Crystal record: Ta8Mg (I4/mmm)

Ta8Mg was derived from Ta8Zn (I4/mmm) by replacing Zn by Mg.

VASP relaxed the cell in r2SCAN, with PBE PAW potentials (Mg, Ta_pv), a 520 eV cutoff, Gaussian smearing of 0.1 eV. A copy was also relaxed with PBEsol (GPAW) and the machine-learned potential PET-OMAD-S.

Computing times, on virtual CPUs of a shared Intel Xeon server
Method | k-points | One run
r2SCAN (VASP) | 9×9×9 | not given
PBEsol (GPAW) | 9×9×9 | 4 min on 8 CPUs
PET-OMAD-S | n/a | under 1 s on 1 CPU
One run is the wall time to compute the 9-atom cell from scratch, at fixed geometry with those k-points, plus any analysis of its bands, orbitals and charges, which differs between methods.

The density of states is a broadened average over interpolated bands, and can be 20% or more from the value at the Fermi level itself.

{"space_group": "I4/mmm (No. 139)", "abc_angstrom": [9.813, 9.813, 3.416], "angles": [90, 90, 90], "sites": [["Mg", "2a", 0, 0, 0], ["Ta", "8h", 0.3297, 0.3297, 0], ["Ta", "8i", 0, 0.3335, 0]]}

At 0 K, PET-OMAD-S finds no imaginary vibration in a supercell of 36 atoms. In r2SCAN it is unstable against its elements.

Method | Formation energy (eV/atom) | Volume per atom (Å³) | Bulk modulus (GPa) | Density of states at E_F (states/eV per atom)
r2SCAN | 0.123 | 18.27 | n/a | 0.98
PBEsol | 0.135 | 17.90 | n/a | 1.05
PET-OMAD-S | 0.140 | 17.80 | 155 | n/a

It has no band gap in r2SCAN, and the states at the Fermi level are mainly Ta d.